Relaxed structures: KCl

One point defect at a time was put into KCl: Cl vacancy; K vacancy; K interstitial. The perfect cell has 32 atoms. Its lattice was held, and the atoms relaxed.

A neutral K vacancy in KCl (Fm-3m), 32-atom cell, spin-polarized, relaxed in PBE (VASP):
{"group": "Im-3m", "cell": {"a": 12.764}, "sites": [["Cl", "8c", 0.25, 0.25, 0.25], ["Cl", "12d", 0, 0.25, 0.5], ["Cl", "12e", 0, 0, 0.26], ["K", "6b", 0, 0, 0.5], ["K", "24h", 0, 0.2474, 0.2474]]}

A neutral K interstitial in KCl (Fm-3m), 32-atom cell, spin-polarized, relaxed in PBE (VASP):
{"group": "I-43m", "cell": {"a": 12.764}, "sites": [["Cl", "8c", 0.1309, 0.1309, 0.1309], ["Cl", "24g", 0.1171, 0.3724, 0.3724], ["K", "2a", 0, 0, 0], ["K", "8c", 0.1493, 0.1493, 0.8507], ["K", "24g", 0.1212, 0.1212, 0.3752]]}
